Computed properties of NaZnCdGaO4 (I-4)

NaZnCdGaO4 was built from NaCd2GaO4 (I-42m) by replacing 50% of the Cd by Zn in an ordered pattern.

How was it computed?
Structure relaxed by HSE06 in our DFT code. Relaxed separately: r2SCAN (our DFT code), the hybrid r2SCANh+SOC (our DFT code) and PBEsol+U (our DFT code; an effective U of 7.5 eV on Zn d (orthogonalised atomic orbitals)).

Computing times, on virtual CPUs of a shared AMD EPYC server
Method | k-points | One run
HSE06 (our DFT code) | 7×7×7 | 90 s on 4 CPUs
r2SCAN (our DFT code) | 7×7×7 | 69 s on 1 CPU
PBEsol+U (our DFT code) | 7×7×7 | 35 s on 1 CPU
r2SCAN+rVV10 (our DFT code) | 7×7×7 | 46 s on 1 CPU
r2SCANh+SOC (our DFT code) | 3×3×3 | 3.4 min on 2 CPUs
RPA@r2SCAN (VASP) | n/a | not given
One run is the wall time to compute the 8-atom cell from scratch, at fixed geometry with those k-points, plus any analysis of its bands, orbitals and charges, which differs between methods. Semilocal runs correct the energies, forces and stresses of r2SCANh+SOC (our DFT code) for a coarse k-mesh, and a single run's time leaves them out. The RPA's time for a cell covers about twenty starts of its program, on the primitive cell and several k-meshes, which count as one run.

r2SCANh is a global hybrid on r2SCAN. A review of the runs doubts the formation energy from RPA@r2SCAN (VASP), as the k-mesh, or the interpolation on it, may be too coarse.

Where are the atoms?
The crystal is tetragonal, I-4 (No. 82), with a = 5.004 Å, c = 8.582 Å. Its sites are O 8g (0.305, 0.268, 0.124); Na 2a (0, 0, 0); Ga 2b (0, 0, 1/2); Zn 2d (1/2, 0, 1/4); Cd 2c (0, 1/2, 1/4). Na has 4 O at 2.29 Å; Zn has 4 O at 1.98 Å; Cd has 4 O at 2.20 Å.

What is known of its stability?
At 0 K, HSE06 finds no imaginary vibration at the zone centre. Its HSE06 energy of mixing from NaCd2GaO4 and NaZn2GaO4 in the I-42m structure is −5 meV/atom. The RPA's numerical error is about 5 meV per atom in a crystal with a clear gap and 15 in one without, or at times three times that, so it doesn't resolve smaller differences. In RPA@r2SCAN (VASP), at the HSE06 geometry, this crystal's formation energy from the elements is −1.791 eV/atom, and its energy of mixing from NaCd2GaO4 and NaZn2GaO4 in the I-42m structure is −25.3 meV/atom.

What does the calculation predict?
Property | HSE06 | r2SCAN | r2SCANh+SOC | PBEsol+U
Band gap (eV) | 2.82 | 1.67 | 2.54 | 1.34
Formation energy (eV/atom) | −1.594 | −1.716 | n/a | n/a
Volume per atom (Å³) | 13.43 | 13.26 | 13.18 | 13.33
Mean static permittivity | n/a | n/a | n/a | 8.5
Bulk modulus (GPa) | n/a | n/a | n/a | 97
Harmonic-mean electron mass (m_e) | n/a | 0.248 | n/a | 0.219

In HSE06 the gap is direct.